Crystal record: SrCu3O4 (Pm-3n)

SrCu3O4 was modelled from CaCu3O4 (Pm-3n) by replacing Ca by Sr.

VASP relaxed the cell in r2SCAN, with PBE PAW potentials (O, Cu, Sr_sv), a 520 eV cutoff, Gaussian smearing of 0.1 eV. A copy was also relaxed with PBEsol (VASP) and the machine-learned potential SevenNet-l3i5.

Computing times, on virtual CPUs of a shared Intel Xeon server
Method | k-points | One run
r2SCAN (VASP) | 6×6×6 | not given
PBEsol (VASP) | 6×6×6 | not given
SevenNet-l3i5 | n/a | 1.1 s on 1 CPU
PBEsol+DMFT (w2dynamics) | 8×8×8 | 12 min on 8 CPUs
One run is the wall time to compute the 16-atom cell from scratch, at fixed geometry with those k-points, plus any analysis of its bands, orbitals and charges, which differs between methods. DMFT's k-points and times are for primitive cells, which can have fewer atoms, and one run covers its bands and all the iterations of its loop.

Optical values are for the mean permittivity over polarisations, from direct transitions, broadened by 0.1 eV or more, and lack excitons, local fields and phonons. They have a k-mesh of their own (12×12×12), which can leave them a few per cent off. Free electrons have Gaussian fillings of 0.2 eV here, and an assumed damping of 0.1 eV. In tests on known metals, the reflectance of orange or red light was typically 5 points off, but up to 30 in coloured ones such as copper and gold. In tests on known crystals, the index and extinction at 193 nm were typically 0.1 off, and at times 0.6.

The crystal is cubic (Pm-3n). Its primitive cell in fractional coordinates:
a, b, c = 5.676, 5.676, 5.676 Å; α, β, γ = 90°, 90°, 90°
O 0.25 0.25 0.25
O 0.75 0.75 0.75
O 0.25 0.75 0.75
O 0.75 0.25 0.25
O 0.75 0.75 0.25
O 0.25 0.25 0.75
O 0.75 0.25 0.75
O 0.25 0.75 0.25
Sr 0 0 0
Sr 0.5 0.5 0.5
Cu 0.25 0 0.5
Cu 0.75 0 0.5
Cu 0.5 0.75 0
Cu 0.5 0.25 0
Cu 0 0.5 0.75
Cu 0 0.5 0.25

Property | r2SCAN | PBEsol | SevenNet-l3i5
Formation energy (eV/atom) | −1.295 | −1.188 | −1.110
Volume per atom (Å³) | 11.43 | 11.26 | 11.61
Reflectance at 589 nm (%) | 20.5 | 22.7 | n/a
Refractive index at 589 nm | 1.65 | 1.88 | n/a
Extinction coefficient at 193 nm | 0.91 | 1.04 | n/a
Bulk modulus (GPa) | n/a | n/a | 147

It has no band gap in r2SCAN, and the states at the Fermi level are mainly Cu d and O p. The hybrid HSE06 in the program VASP has no result, as it failed a test of convergence. Dynamical mean-field theory (PBEsol+DMFT in w2dynamics; U = 9.4 eV and J = 0.98 eV on Cu d; a static U of 8 eV on O p) describes the paramagnet at 600 K. Such results depend on U and J, and a gap is typically 0.6 eV off. The paramagnet is an insulator, whose states are 50% Cu d just below the gap and 83% just above. It has a gap of about 2.0 eV and unscreened d moments of up to 0.8 μB.

A sample of this composition has been made, with a cell that fits P4/mmm (Takatsu et al., 2020).

At 0 K, SevenNet-l3i5 finds no imaginary vibration at the zone centre.